Relaxed structures: Au2CuSnTe4

In Au2CuSnTe4, every Sn atom was replaced by Ti, Zr or Pb. Each began in the structure of Au2CuSnTe4, and the atoms and the lattice relaxed within its symmetry.

Au2CuSnTe4 (I-42m), relaxed in OFR2 (VASP):
{"group": "I-42m", "cell": {"a": 6.128, "c": 12.614}, "sites": [["Au", "4d", 0, 0.5, 0.25], ["Cu", "2a", 0, 0, 0], ["Sn", "2b", 0, 0, 0.5], ["Te", "8i", 0.2304, 0.2304, 0.8754]]}

Au2CuSnTe4 (I-42m), relaxed in r2SCAN+SOC (our DFT code):
{"group": "I-42m", "cell": {"a": 6.185, "c": 12.632}, "sites": [["Au", "4d", 0, 0.5, 0.25], ["Cu", "2a", 0, 0, 0], ["Sn", "2b", 0, 0, 0.5], ["Te", "8i", 0.2311, 0.2311, 0.8749]]}

Au2CuSnTe4 (I-42m), relaxed in HSE12 (our DFT code):
{"group": "I-42m", "cell": {"a": 6.164, "c": 12.727}, "sites": [["Au", "4d", 0, 0.5, 0.25], ["Cu", "2a", 0, 0, 0], ["Sn", "2b", 0, 0, 0.5], ["Te", "8i", 0.2358, 0.2358, 0.8761]]}

Au2CuSnTe4 (I-42m), relaxed in HSE06 (our DFT code):
{"group": "I-42m", "cell": {"a": 6.177, "c": 12.729}, "sites": [["Au", "4d", 0, 0.5, 0.25], ["Cu", "2a", 0, 0, 0], ["Sn", "2b", 0, 0, 0.5], ["Te", "8i", 0.2349, 0.2349, 0.8758]]}

Au2CuTiTe4 (I-42m), relaxed in PBEsol (our DFT code):
{"group": "I-42m", "cell": {"a": 6.113, "c": 12.105}, "sites": [["Au", "4d", 0, 0.5, 0.25], ["Cu", "2a", 0, 0, 0], ["Te", "8i", 0.2442, 0.2442, 0.8842], ["Ti", "2b", 0, 0, 0.5]]}

Au2CuTiTe4 (I-42m), relaxed in r2SCAN+SOC (our DFT code):
{"group": "I-42m", "cell": {"a": 6.148, "c": 12.272}, "sites": [["Au", "4d", 0, 0.5, 0.25], ["Cu", "2a", 0, 0, 0], ["Te", "8i", 0.2452, 0.2452, 0.8834], ["Ti", "2b", 0, 0, 0.5]]}

Au2CuZrTe4 (I-42m), unstable to distortion according to a learned potential, relaxed in PBEsol (our DFT code):
{"group": "I-42m", "cell": {"a": 6.227, "c": 12.166}, "sites": [["Au", "4d", 0, 0.5, 0.25], ["Cu", "2a", 0, 0, 0], ["Te", "8i", 0.2347, 0.2347, 0.8792], ["Zr", "2b", 0, 0, 0.5]]}

Au2CuZrTe4 (I-42m), unstable to distortion according to a learned potential, relaxed in r2SCAN+SOC (our DFT code):
{"group": "I-42m", "cell": {"a": 6.266, "c": 12.339}, "sites": [["Au", "4d", 0, 0.5, 0.25], ["Cu", "2a", 0, 0, 0], ["Te", "8i", 0.2357, 0.2357, 0.8787], ["Zr", "2b", 0, 0, 0.5]]}

Au2CuPbTe4 (I-42m), relaxed in OFR2 (VASP):
{"group": "I-42m", "cell": {"a": 6.265, "c": 12.381}, "sites": [["Au", "4d", 0, 0.5, 0.25], ["Cu", "2a", 0, 0, 0], ["Pb", "2b", 0, 0, 0.5], ["Te", "8i", 0.2212, 0.2212, 0.871]]}

Au2CuPbTe4 (I-42m), relaxed in r2SCAN+SOC (our DFT code):
{"group": "I-42m", "cell": {"a": 6.298, "c": 12.494}, "sites": [["Au", "4d", 0, 0.5, 0.25], ["Cu", "2a", 0, 0, 0], ["Pb", "2b", 0, 0, 0.5], ["Te", "8i", 0.2222, 0.2222, 0.8707]]}

Au2CuPbTe4 (I-42m), relaxed in HSE12 (our DFT code):
{"group": "I-42m", "cell": {"a": 6.237, "c": 12.698}, "sites": [["Au", "4d", 0, 0.5, 0.25], ["Cu", "2a", 0, 0, 0], ["Pb", "2b", 0, 0, 0.5], ["Te", "8i", 0.2286, 0.2286, 0.8726]]}

Au2CuPbTe4 (I-42m), relaxed in HSE06 (our DFT code):
{"group": "I-42m", "cell": {"a": 6.254, "c": 12.697}, "sites": [["Au", "4d", 0, 0.5, 0.25], ["Cu", "2a", 0, 0, 0], ["Pb", "2b", 0, 0, 0.5], ["Te", "8i", 0.2273, 0.2273, 0.8721]]}
